Relaxed structures: TaAl

In TaAl, every Al atom was replaced by Si, Cu or Ge. Each began in the structure of TaAl, and the atoms and the lattice relaxed within its symmetry.

TaAl (P-6m2), relaxed in TM (VASP):
{"group": "P-6m2", "cell": {"a": 2.913, "c": 4.594}, "sites": [["Al", "1b", 0, 0, 0.5], ["Ta", "1e", "2/3", "1/3", 0]]}

TaAl (P-6m2), relaxed in r2SCAN+D3(BJ)-ATM (our DFT code):
{"group": "P-6m2", "cell": {"a": 2.911, "c": 4.605}, "sites": [["Al", "1b", 0, 0, 0.5], ["Ta", "1e", "2/3", "1/3", 0]]}

TaAl (P-6m2), relaxed in HSE06 (our DFT code):
{"group": "P-6m2", "cell": {"a": 2.923, "c": 4.616}, "sites": [["Al", "1b", 0, 0, 0.5], ["Ta", "1e", "2/3", "1/3", 0]]}

TaAl (P-6m2), relaxed in HSE12s+SOC (our DFT code):
{"group": "P-6m2", "cell": {"a": 2.922, "c": 4.61}, "sites": [["Al", "1b", 0, 0, 0.5], ["Ta", "1e", "2/3", "1/3", 0]]}

TaAl (P-6m2), relaxed in vdW-DF (SIESTA):
{"group": "P-6m2", "cell": {"a": 2.962, "c": 4.664}, "sites": [["Al", "1b", 0, 0, 0.5], ["Ta", "1e", "2/3", "1/3", 0]]}

TaSi (P-6m2), unstable to distortion according to a learned potential, relaxed in TM (VASP):
{"group": "P-6m2", "cell": {"a": 3.002, "c": 4.011}, "sites": [["Si", "1b", 0, 0, 0.5], ["Ta", "1e", "2/3", "1/3", 0]]}

TaSi (P-6m2), unstable to distortion according to a learned potential, relaxed in r2SCAN+D3(BJ)-ATM (our DFT code):
{"group": "P-6m2", "cell": {"a": 3.024, "c": 3.971}, "sites": [["Si", "1b", 0, 0, 0.5], ["Ta", "1e", "2/3", "1/3", 0]]}

TaSi (P-6m2), unstable to distortion according to a learned potential, relaxed in HSE12s+SOC (our DFT code):
{"group": "P-6m2", "cell": {"a": 3.017, "c": 3.992}, "sites": [["Si", "1b", 0, 0, 0.5], ["Ta", "1e", "2/3", "1/3", 0]]}

TaSi (P-6m2), unstable to distortion according to a learned potential, relaxed in vdW-DF (SIESTA):
{"group": "P-6m2", "cell": {"a": 3.096, "c": 4.009}, "sites": [["Si", "1b", 0, 0, 0.5], ["Ta", "1e", "2/3", "1/3", 0]]}

TaCu (P-6m2), relaxed in r2SCAN (our DFT code):
{"group": "P-6m2", "cell": {"a": 2.771, "c": 4.58}, "sites": [["Cu", "1b", 0, 0, 0.5], ["Ta", "1e", "2/3", "1/3", 0]]}

TaCu (P-6m2), relaxed in TM (VASP):
{"group": "P-6m2", "cell": {"a": 2.766, "c": 4.548}, "sites": [["Cu", "1b", 0, 0, 0.5], ["Ta", "1e", "2/3", "1/3", 0]]}

TaCu (P-6m2), relaxed in r2SCAN+D3(BJ)-ATM (our DFT code):
{"group": "P-6m2", "cell": {"a": 2.762, "c": 4.564}, "sites": [["Cu", "1b", 0, 0, 0.5], ["Ta", "1e", "2/3", "1/3", 0]]}

TaCu (P-6m2), relaxed in HSE06 (our DFT code):
{"group": "P-6m2", "cell": {"a": 2.776, "c": 4.639}, "sites": [["Cu", "1b", 0, 0, 0.5], ["Ta", "1e", "2/3", "1/3", 0]]}

TaCu (P-6m2), relaxed in HSE12s+SOC (our DFT code):
{"group": "P-6m2", "cell": {"a": 2.779, "c": 4.664}, "sites": [["Cu", "1b", 0, 0, 0.5], ["Ta", "1e", "2/3", "1/3", 0]]}

TaCu (P-6m2), relaxed in vdW-DF (SIESTA):
{"group": "P-6m2", "cell": {"a": 2.812, "c": 4.681}, "sites": [["Cu", "1b", 0, 0, 0.5], ["Ta", "1e", "2/3", "1/3", 0]]}

TaGe (P-6m2), unstable to distortion according to a learned potential, relaxed in LDA (VASP):
{"group": "P-6m2", "cell": {"a": 3.036, "c": 4.088}, "sites": [["Ge", "1b", 0, 0, 0.5], ["Ta", "1e", "2/3", "1/3", 0]]}

TaGe (P-6m2), unstable to distortion according to a learned potential, relaxed in TM (VASP):
{"group": "P-6m2", "cell": {"a": 3.05, "c": 4.107}, "sites": [["Ge", "1b", 0, 0, 0.5], ["Ta", "1e", "2/3", "1/3", 0]]}

TaGe (P-6m2), unstable to distortion according to a learned potential, relaxed in r2SCAN+D3(BJ)-ATM (our DFT code):
{"group": "P-6m2", "cell": {"a": 3.074, "c": 4.067}, "sites": [["Ge", "1b", 0, 0, 0.5], ["Ta", "1e", "2/3", "1/3", 0]]}

TaGe (P-6m2), unstable to distortion according to a learned potential, relaxed in HSE12s+SOC (our DFT code):
{"group": "P-6m2", "cell": {"a": 3.076, "c": 4.074}, "sites": [["Ge", "1b", 0, 0, 0.5], ["Ta", "1e", "2/3", "1/3", 0]]}

TaGe (P-6m2), unstable to distortion according to a learned potential, relaxed in vdW-DF (SIESTA):
{"group": "P-6m2", "cell": {"a": 3.143, "c": 4.161}, "sites": [["Ge", "1b", 0, 0, 0.5], ["Ta", "1e", "2/3", "1/3", 0]]}

TaCu (P-6m2), held on the lattice of TaAl, relaxed in r2SCAN (our DFT code):
{"group": "P-6m2", "cell": {"a": 2.919, "c": 4.618}, "sites": [["Cu", "1b", 0, 0, 0.5], ["Ta", "1e", "2/3", "1/3", 0]]}

TaCu (P-6m2), held on the lattice of TaAl, relaxed in PBEsol (our DFT code):
{"group": "P-6m2", "cell": {"a": 2.908, "c": 4.595}, "sites": [["Cu", "1b", 0, 0, 0.5], ["Ta", "1e", "2/3", "1/3", 0]]}

TaCu (P-6m2), held on the lattice of TaAl, relaxed in LDA (VASP):
{"group": "P-6m2", "cell": {"a": 2.891, "c": 4.568}, "sites": [["Cu", "1b", 0, 0, 0.5], ["Ta", "1e", "2/3", "1/3", 0]]}

TaCu (P-6m2), held on the lattice of TaAl, relaxed in TM (VASP):
{"group": "P-6m2", "cell": {"a": 2.913, "c": 4.594}, "sites": [["Cu", "1b", 0, 0, 0.5], ["Ta", "1e", "2/3", "1/3", 0]]}

TaCu (P-6m2), held on the lattice of TaAl, relaxed in r2SCAN+D3(BJ)-ATM (our DFT code):
{"group": "P-6m2", "cell": {"a": 2.911, "c": 4.605}, "sites": [["Cu", "1b", 0, 0, 0.5], ["Ta", "1e", "2/3", "1/3", 0]]}

TaCu (P-6m2), held on the lattice of TaAl, relaxed in HSE06 (our DFT code):
{"group": "P-6m2", "cell": {"a": 2.923, "c": 4.616}, "sites": [["Cu", "1b", 0, 0, 0.5], ["Ta", "1e", "2/3", "1/3", 0]]}

TaCu (P-6m2), held on the lattice of TaAl, relaxed in HSE12s+SOC (our DFT code):
{"group": "P-6m2", "cell": {"a": 2.922, "c": 4.61}, "sites": [["Cu", "1b", 0, 0, 0.5], ["Ta", "1e", "2/3", "1/3", 0]]}

TaCu (P-6m2), held on the lattice of TaAl, relaxed in vdW-DF (SIESTA):
{"group": "P-6m2", "cell": {"a": 2.962, "c": 4.664}, "sites": [["Cu", "1b", 0, 0, 0.5], ["Ta", "1e", "2/3", "1/3", 0]]}
